Relaxed structures: Ba3Al2TiO8

In Ba3Al2TiO8, every Ti atom was replaced by Zr, Sn or Hf. Each began in the structure of Ba3Al2TiO8, and the atoms and the lattice relaxed within its symmetry.

Ba3Al2ZrO8 (Cm), held on the lattice of Ba3Al2TiO8, relaxed in PBEsol (VASP):
{"group": "Cm", "cell": {"a": 14.215, "b": 3.808, "c": 7.825, "beta": 107.46}, "sites": [["Al", "2a", 0.0376, 0, 0.0041], ["Al", "2a", 0.4933, 0.5, 0.5358], ["Ba", "2a", 0.141, 0.5, 0.3477], ["Ba", "2a", 0.3486, 0, 0.691], ["Ba", "2a", 0.3608, 0, 0.1704], ["O", "2a", 0.0117, 0.5, 0.5361], ["O", "2a", 0.0137, 0, 0.2216], ["O", "2a", 0.038, 0.5, 0.9942], ["O", "2a", 0.1378, 0, 0.63], ["O", "2a", 0.1652, 0, 0.0033], ["O", "2a", 0.2791, 0.5, 0.8725], ["O", "2a", 0.3562, 0.5, 0.4159], ["O", "2a", 0.4816, 0.5, 0.7635], ["Zr", "2a", 0.1354, 0.5, 0.8139]]}
